Relaxed structures: FePS3

In a sheet of FePS3, every Fe atom was replaced by Mn, Co or Ni. Each began in the structure of FePS3, and the atoms and the in-plane lattice relaxed within its symmetry.

A sheet of FePS3, spin-polarized, relaxed in PBEsol (GPAW):
10
Lattice="5.8077 0 0 -2.9039 5.0296 0 0 0 16.1191" pbc="T T F"
S 3.817 0 6.51
S 0.996 1.724 6.51
S -1.908 3.305 6.51
P 0 0 6.968
Fe 2.904 1.677 8.06
Fe 0 3.353 8.06
P 0 0 9.152
S 1.991 0 9.609
S -0.996 1.724 9.609
S 1.908 3.305 9.609

A sheet of MnPS3, spin-polarized, not the ground state, relaxed in PBEsol (GPAW):
10
Lattice="5.9532 0 0 -2.9766 5.1557 0 0 0 16.1337" pbc="T T F"
S 3.969 0 6.471
S 0.992 1.718 6.471
S -1.985 3.438 6.471
P 0 0 6.968
Mn 2.977 1.719 8.067
Mn 0 3.437 8.067
P 0 0 9.166
S 1.984 0 9.663
S -0.992 1.718 9.663
S 1.985 3.438 9.663

A sheet of CoPS3, spin-polarized, relaxed in PBEsol (GPAW):
10
Lattice="5.7407 0 0 -2.8704 4.9716 0 0 0 16.1113" pbc="T T F"
S 3.627 0 6.709
S 1.057 1.83 6.709
S -1.814 3.141 6.709
P 0 0 6.939
Co 2.87 1.657 8.056
Co 0 3.314 8.056
P 0 0 9.172
S 2.113 0 9.402
S -1.057 1.83 9.402
S 1.814 3.141 9.402
